Relaxed structures: RhNiCuGa

Films of RhNiCuGa with (110) faces were cut to different thicknesses. Each has the bulk's composition, and bare surfaces. The in-plane lattice was held at the bulk's, and all atoms relaxed.

RhNiCuGa (F-43m), relaxed in PBEsol:
{"group": "F-43m", "cell": {"a": 5.794}, "sites": [["Cu", "4c", 0.25, 0.25, 0.25], ["Ga", "4d", 0.25, 0.25, 0.75], ["Ni", "4a", 0, 0, 0], ["Rh", "4b", 0, 0, 0.5]]}

The (110) surface of RhNiCuGa (F-43m), 4.1 Å film, relaxed in r2SCAN:
8
Lattice="5.812 0 0 0 4.1097 0 0 0 15.0488" pbc="T T F"
Ga 1.515 0 6.41
Cu 4.285 0 6.363
Rh 0.037 2.055 6.574
Ni 2.88 2.055 6.723
Ni 5.786 0 8.325
Rh 2.943 0 8.475
Ga 4.421 2.055 8.639
Cu 1.379 2.055 8.686

The (110) surface of RhNiCuGa (F-43m), 4.1 Å film, relaxed in PBEsol:
8
Lattice="5.7943 0 0 0 4.0972 0 0 0 15.0488" pbc="T T F"
Ga 1.507 0 6.391
Cu 4.278 0 6.36
Rh 0.029 2.049 6.59
Ni 2.878 2.049 6.731
Ni 5.775 0 8.317
Rh 2.926 0 8.459
Cu 1.38 2.049 8.688
Ga 4.404 2.049 8.658

The (110) surface of RhNiCuGa (F-43m), 6.1 Å film, relaxed in r2SCAN:
12
Lattice="5.812 0 0 0 4.1097 0 0 0 17.0976" pbc="T T F"
Cu 4.315 0 6.413
Ga 1.464 0 6.48
Rh 5.81 2.055 6.512
Ni 2.909 2.055 6.651
Rh 2.946 0 8.549
Ni 5.81 0 8.549
Cu 1.411 2.055 8.549
Ga 4.425 2.055 8.549
Ni 2.909 2.055 10.446
Ga 1.464 0 10.618
Rh 5.81 2.055 10.586
Cu 4.315 0 10.684

The (110) surface of RhNiCuGa (F-43m), 6.1 Å film, relaxed in PBEsol:
12
Lattice="5.7943 0 0 0 4.0972 0 0 0 17.0976" pbc="T T F"
Cu 4.305 0 6.421
Ga 1.46 0 6.477
Rh 5.791 2.049 6.519
Ni 2.901 2.049 6.66
Rh 2.932 0 8.549
Ni 5.793 0 8.549
Cu 1.406 2.049 8.549
Ga 4.41 2.049 8.549
Ni 2.901 2.049 10.438
Ga 1.46 0 10.621
Rh 5.791 2.049 10.578
Cu 4.305 0 10.677

The (110) surface of RhNiCuGa (F-43m), 8.2 Å film, relaxed in r2SCAN:
16
Lattice="5.812 0 0 0 4.1097 0 0 0 19.1464" pbc="T T F"
Ga 1.442 0 6.412
Cu 4.33 0 6.369
Rh 5.805 2.055 6.579
Ni 2.909 2.055 6.661
Rh 2.929 0 8.456
Ni 5.81 0 8.499
Cu 1.44 2.055 8.603
Ga 4.394 2.055 8.632
Ga 1.488 0 10.515
Cu 4.346 0 10.543
Ni 2.904 2.055 10.647
Rh 0.023 2.055 10.691
Ni 0.003 0 12.486
Rh 2.899 0 12.568
Ga 4.348 2.055 12.734
Cu 1.424 2.055 12.778

The (110) surface of RhNiCuGa (F-43m), 8.2 Å film, relaxed in PBEsol:
16
Lattice="5.7943 0 0 0 4.0972 0 0 0 19.1464" pbc="T T F"
Ga 1.436 0 6.405
Cu 4.32 0 6.367
Rh 5.783 2.049 6.597
Ni 2.905 2.049 6.678
Rh 2.92 0 8.445
Ni 5.791 0 8.493
Cu 1.435 2.049 8.614
Ga 4.38 2.049 8.649
Ga 1.483 0 10.497
Cu 4.333 0 10.533
Rh 0.023 2.049 10.702
Ni 2.894 2.049 10.653
Ni 0.008 0 12.468
Rh 2.886 0 12.55
Ga 4.333 2.049 12.741
Cu 1.423 2.049 12.779

The (110) surface of RhNiCuGa (F-43m), 10.2 Å film, relaxed in r2SCAN:
20
Lattice="5.812 0 0 0 4.1097 0 0 0 21.1952" pbc="T T F"
Ga 1.456 0 6.445
Cu 4.319 0 6.408
Rh 5.811 2.055 6.544
Ni 2.903 2.055 6.63
Ni 0.001 0 8.522
Rh 2.921 0 8.519
Cu 1.444 2.055 8.565
Ga 4.38 2.055 8.563
Ga 1.469 0 10.598
Cu 4.361 0 10.598
Rh 0.003 2.055 10.598
Ni 2.912 2.055 10.598
Cu 1.444 2.055 12.63
Ga 4.38 2.055 12.632
Ni 0.001 0 12.673
Rh 2.921 0 12.676
Ni 2.903 2.055 14.565
Rh 5.811 2.055 14.651
Ga 1.456 0 14.75
Cu 4.319 0 14.787

The (110) surface of RhNiCuGa (F-43m), 10.2 Å film, relaxed in PBEsol:
20
Lattice="5.7943 0 0 0 4.0972 0 0 0 21.1952" pbc="T T F"
Ga 1.451 0 6.447
Cu 4.309 0 6.416
Ni 2.897 2.049 6.646
Rh 5.79 2.049 6.56
Ni 0.001 0 8.528
Rh 2.911 0 8.521
Cu 1.439 2.049 8.571
Ga 4.365 2.049 8.574
Ga 1.465 0 10.598
Cu 4.346 0 10.598
Rh 0.005 2.049 10.598
Ni 2.902 2.049 10.598
Cu 1.439 2.049 12.624
Ga 4.365 2.049 12.621
Ni 0.001 0 12.667
Rh 2.911 0 12.675
Ni 2.897 2.049 14.55
Rh 5.79 2.049 14.635
Ga 1.451 0 14.749
Cu 4.309 0 14.779
